Orthorhombic Nb7WCN5 from first principles

The starting structure is that of Nb4N3 (I4/mmm), with 1/8 of the Nb replaced by W and 1/6 of the N replaced by C in one ordered arrangement.

Method
The geometry is from PBE (GPAW, 850 eV cutoff) under symmetry constraints. Values from the machine-learned potential SevenNet-l3i5 follow a separate relaxation.

Computing times, on virtual CPUs of a shared server
Method | k-points | One run
PBE (GPAW) | 5×7×7 | 4.3 min on 8 CPUs
r2SCAN (VASP) | 5×7×7 | not given
HSE03 (VASP) | 3×4×4 | not given
SevenNet-l3i5 | n/a | under 1 s on 1 CPU
One run is the wall time to compute the 14-atom cell from scratch, at fixed geometry with those k-points, plus any analysis of its bands, orbitals and charges, which differs between methods.

The density of states is a broadened average over interpolated bands, and can be 20% or more from the value at the Fermi level itself. The formation energy's elemental references include diamond-cubic C.

Structure
The crystal is orthorhombic (Amm2). Its primitive cell in POSCAR format:
Nb7WCN5
1.0
6.234 0 0
0 3.0873 4.3362
0 -3.0873 4.3362
C N Nb W
1 5 7 1
Direct
0.5 0.5006 0.5006
0.2474 0.0005 0.4935
0.2474 0.4935 0.0005
0 0.0072 0.0072
0.7526 0.4935 0.0005
0.7526 0.0005 0.4935
0.2425 0.2532 0.7411
0 0.7479 0.7479
0.2425 0.7411 0.2532
0.7575 0.7411 0.2532
0.5 0.7446 0.7446
0.5 0.2574 0.2574
0.7575 0.2532 0.7411
0 0.2656 0.2656

Stability
At 0 K, SevenNet-l3i5 finds no imaginary vibration in a supercell of 56 atoms.

Properties
Property | PBE | SevenNet-l3i5
Formation energy (eV/atom) | −0.833 | −0.738
Volume per atom (Å³) | 11.92 | 12.22
Bulk modulus (GPa) | n/a | 274
Density of states within 0.4 eV of E_F (states/eV per atom) | 0.42 | n/a

It has no band gap in PBE, and the states at the Fermi level are mainly Nb d.